Relaxed structures: Ga2Al3As4Sb

In Ga2Al3As4Sb, one Al atom in 9 (next to 3 As and 1 Sb) was replaced by Mg, Zn or Sn. All runs used one cell of 30 atoms, in which the atoms and the lattice relaxed.

Ga2Al3As4Sb (Cm), relaxed in PBEsol (GPAW):
{"group": "Cm", "cell": {"a": 7.078, "b": 4.087, "c": 16.863, "beta": 98.04}, "sites": [["Al", "2a", 0.0018, 0, 0.0049], ["Al", "2a", 0.1036, 0.5, 0.8109], ["Al", "2a", 0.1965, 0, 0.5897], ["As", "2a", 0.0507, 0, 0.1522], ["As", "2a", 0.1528, 0.5, 0.9582], ["As", "2a", 0.3476, 0.5, 0.543], ["As", "2a", 0.4492, 0, 0.3475], ["Ga", "2a", 0.2984, 0.5, 0.395], ["Ga", "2a", 0.4, 0, 0.2001], ["Sb", "2a", 0.2494, 0, 0.7483]]}

Mg substituting for Al (next to 3 As and 1 Sb) in Ga2Al3As4Sb (Cm), 1 in 9, relaxed in PBEsol (GPAW):
30
Lattice="-6.129 -3.5386 -0.0002 0.0025 -7.0816 -0.0001 2.0434 1.1798 16.8217" pbc="T T T"
As -2.053 -8.253 0.66
As -4.079 -4.716 0.661
As 0.003 -4.736 0.66
Al -2.043 -8.257 3.111
Al -4.086 -4.72 3.112
Al 0.003 -4.725 3.111
Sb -0.004 -2.363 4.211
Sb -2.043 -5.9 4.289
Sb -4.086 -2.361 4.289
Al -2.039 -5.899 7.02
Al -4.083 -2.358 7.02
Mg 0.004 -2.359 6.993
As -4.01 -7.122 7.728
As 0.004 -6.997 7.728
As -2.112 -3.581 7.728
Ga -4.057 -7.095 10.178
Ga 0.003 -7.05 10.178
Ga -2.065 -3.553 10.179
As -4.101 -4.729 10.982
As 0.003 -4.701 10.988
As -2.025 -1.188 10.988
Ga -4.092 -4.724 13.432
Ga 0.002 -4.713 13.441
Ga -2.036 -1.184 13.441
As -2.045 -5.899 14.235
As -4.087 -2.363 14.235
As 0.003 -2.359 14.257
Al -2.048 -5.897 16.689
Al -4.086 -2.366 16.689
Al 0.006 -2.357 16.705

Zn substituting for Al (next to 3 As and 1 Sb) in Ga2Al3As4Sb (Cm), 1 in 9, relaxed in PBEsol (GPAW):
30
Lattice="-6.099 -3.5213 0.0001 0.0025 -7.0468 0.0001 2.0328 1.1736 16.7577" pbc="T T T"
As -2.034 -8.219 0.68
As -4.065 -4.696 0.681
As 0.002 -4.702 0.68
Al -4.092 -4.712 3.131
Al 0.003 -4.668 3.13
Al -2.007 -1.188 3.13
Sb -2.032 -5.872 4.272
Sb -0.002 -2.35 4.333
Sb -4.066 -2.348 4.272
Al -2.03 -5.871 6.977
Al -4.065 -2.347 6.977
Zn 0.002 -2.348 6.973
As -4.077 -7.038 7.658
As -2.019 -3.515 7.658
As 0 -0.014 7.657
Ga -4.053 -7.05 10.112
Ga 0.004 -7.035 10.112
Ga -2.04 -3.527 10.112
As -4.071 -4.7 10.925
As 0.003 -4.69 10.926
As -2.025 -1.177 10.926
Ga -4.069 -4.698 13.376
Ga 0.001 -4.696 13.377
Ga -2.032 -1.176 13.377
As -2.033 -5.872 14.186
As -4.067 -2.349 14.186
As 0 -2.35 14.194
Al -2.034 -5.871 16.638
Al -4.067 -2.35 16.638
Al 0.002 -2.348 16.644

Sn substituting for Al (next to 3 As and 1 Sb) in Ga2Al3As4Sb (Cm), 1 in 9, relaxed in PBEsol (GPAW):
30
Lattice="-6.1917 -3.5748 0.0038 -0.0006 -7.1486 0.0019 2.0561 1.1871 16.7309" pbc="T T T"
As -2.068 -8.331 0.671
As -4.12 -4.761 0.665
As 0.006 -4.773 0.669
Al -2.099 -8.316 3.129
Al 0.003 -4.808 3.127
Al -4.088 -4.743 3.123
Sb 0.005 -2.38 4.04
Sb -2.063 -5.955 4.201
Sb -4.125 -2.383 4.201
Al -4.144 -9.539 6.853
Al -2.079 -5.967 6.851
Sn -0.005 -2.385 6.868
As -3.998 -7.244 7.715
As -0.018 -6.988 7.713
As -2.208 -3.657 7.704
Ga -4.117 -7.161 10.199
Ga -0.005 -7.133 10.198
Ga -2.081 -3.584 10.19
As -4.141 -4.774 10.935
As -0.004 -4.755 10.941
As -2.056 -1.2 10.941
Ga -4.143 -4.775 13.41
Ga -0.009 -4.764 13.417
Ga -2.066 -1.2 13.417
As -2.074 -5.961 14.168
As -4.136 -2.39 14.168
As -0.006 -2.386 14.186
Al -2.073 -5.959 16.628
Al -4.134 -2.39 16.628
Al 0 -2.383 16.641
